Relaxed structures: PrAsO4

Films of PrAsO4 were cut with (001) or (101) faces. Each has the bulk's composition, and bare surfaces. The in-plane lattice was held at the bulk's, and all atoms relaxed.

PrAsO4 (I41/a), spin-polarized, relaxed in PBEsol:
{"group": "I4_1/a", "origin": 2, "cell": {"a": 5.121, "c": 11.465}, "sites": [["As", "4b", 0, 0.25, 0.625], ["O", "16f", 0.1398, 0.4961, 0.7041], ["Pr", "4a", 0, 0.25, 0.125]]}

The (001) surface of PrAsO4 (I41/a), 11.5 Å film, spin-polarized, relaxed in PBEsol:
24
Lattice="5.1211 0 0 0 5.1211 0 0 0 23.4129" pbc="T T F"
O 1.378 0.855 6.532
O 3.743 4.266 6.532
As 2.561 0 7.387
Pr 0 2.561 7.451
O 3.353 1.243 8.308
O 1.769 3.878 8.308
O 0.732 1.269 9.387
O 4.389 3.852 9.387
As 0 0 10.273
Pr 2.561 2.561 10.268
O 3.86 0.719 11.175
O 1.261 4.402 11.175
O 1.261 1.841 12.238
O 3.86 3.28 12.238
Pr 2.561 0 13.145
As 0 2.561 13.14
O 4.389 1.291 14.026
O 0.732 3.83 14.026
O 1.769 1.318 15.105
O 3.353 3.803 15.105
Pr 0 0 15.962
As 2.561 2.561 16.026
O 3.743 1.706 16.881
O 1.378 3.415 16.881
